Relaxed structures: GeS2

In GeS2, one Ge atom in 10 was replaced by Li, Ni or Pt. All runs used one cell of 30 atoms, in which the atoms and the lattice relaxed.

Li substituting for Ge in GeS2 (I-42d), 1 in 10, spin-polarized, relaxed in r2SCAN (VASP):
{"group": "I-4", "cell": {"a": 12.328, "c": 9.379}, "sites": [["Ge", "2d", 0, 0.5, 0.75], ["Ge", "8g", 0.1016, 0.7003, 0.4956], ["Ge", "8g", 0.1073, 0.2048, 0.2564], ["Li", "2a", 0, 0, 0], ["S", "8g", 0.0409, 0.351, 0.6261], ["S", "8g", 0.0423, 0.8449, 0.3749], ["S", "8g", 0.057, 0.3517, 0.1338], ["S", "8g", 0.0712, 0.8418, 0.8795], ["S", "8g", 0.2467, 0.7501, 0.1072]]}

Li substituting for Ge in GeS2 (I-42d), 1 in 10, spin-polarized, relaxed in PBEsol (GPAW):
{"group": "I-4", "cell": {"a": 11.951, "c": 9.451}, "sites": [["Ge", "2d", 0, 0.5, 0.75], ["Ge", "8g", 0.1025, 0.701, 0.4959], ["Ge", "8g", 0.1068, 0.2042, 0.2536], ["Li", "2a", 0, 0, 0], ["S", "8g", 0.0453, 0.8519, 0.3743], ["S", "8g", 0.0469, 0.3467, 0.6267], ["S", "8g", 0.0505, 0.3562, 0.1329], ["S", "8g", 0.0698, 0.8327, 0.8824], ["S", "8g", 0.2394, 0.7528, 0.1092]]}

Ni substituting for Ge in GeS2 (I-42d), 1 in 10, spin-polarized, relaxed in r2SCAN (VASP):
{"group": "I-4", "cell": {"a": 12.701, "c": 8.857}, "sites": [["Ge", "2a", 0, 0, 0], ["Ge", "8g", 0.0976, 0.7978, 0.7501], ["Ge", "8g", 0.0997, 0.3002, 0.4923], ["Ni", "2c", 0, 0.5, 0.25], ["S", "8g", 0.0432, 0.147, 0.877], ["S", "8g", 0.0452, 0.657, 0.6205], ["S", "8g", 0.0593, 0.6407, 0.1451], ["S", "8g", 0.0596, 0.1507, 0.3744], ["S", "8g", 0.2392, 0.745, 0.8773]]}

Ni substituting for Ge in GeS2 (I-42d), 1 in 10, spin-polarized, relaxed in PBEsol (GPAW):
{"group": "I-4", "cell": {"a": 12.476, "c": 8.842}, "sites": [["Ge", "2a", 0, 0, 0], ["Ge", "8g", 0.0972, 0.7971, 0.7501], ["Ge", "8g", 0.0999, 0.3004, 0.4907], ["Ni", "2c", 0, 0.5, 0.25], ["S", "8g", 0.0473, 0.6519, 0.6193], ["S", "8g", 0.0479, 0.1499, 0.8781], ["S", "8g", 0.0553, 0.1474, 0.3744], ["S", "8g", 0.0586, 0.6451, 0.1512], ["S", "8g", 0.2438, 0.747, 0.8771]]}

Pt substituting for Ge in GeS2 (I-42d), 1 in 10, spin-polarized, relaxed in r2SCAN (VASP):
{"group": "I-4", "cell": {"a": 12.96, "c": 8.68}, "sites": [["Ge", "2d", 0, 0.5, 0.75], ["Ge", "8g", 0.0945, 0.7029, 0.498], ["Ge", "8g", 0.1041, 0.2027, 0.2427], ["Pt", "2a", 0, 0, 0], ["S", "8g", 0.0396, 0.8417, 0.3691], ["S", "8g", 0.0425, 0.3549, 0.6267], ["S", "8g", 0.0644, 0.3522, 0.1313], ["S", "8g", 0.0699, 0.8516, 0.9061], ["S", "8g", 0.2361, 0.7539, 0.6217]]}

Pt substituting for Ge in GeS2 (I-42d), 1 in 10, spin-polarized, relaxed in PBEsol (GPAW):
{"group": "I-4", "cell": {"a": 12.775, "c": 8.64}, "sites": [["Ge", "2a", 0, 0, 0], ["Ge", "8g", 0.0943, 0.7966, 0.7482], ["Ge", "8g", 0.1038, 0.2969, 0.4912], ["Pt", "2c", 0, 0.5, 0.25], ["S", "8g", 0.0414, 0.654, 0.6182], ["S", "8g", 0.0465, 0.1477, 0.8778], ["S", "8g", 0.0605, 0.1443, 0.3818], ["S", "8g", 0.0709, 0.6521, 0.1629], ["S", "8g", 0.2404, 0.7479, 0.8714]]}
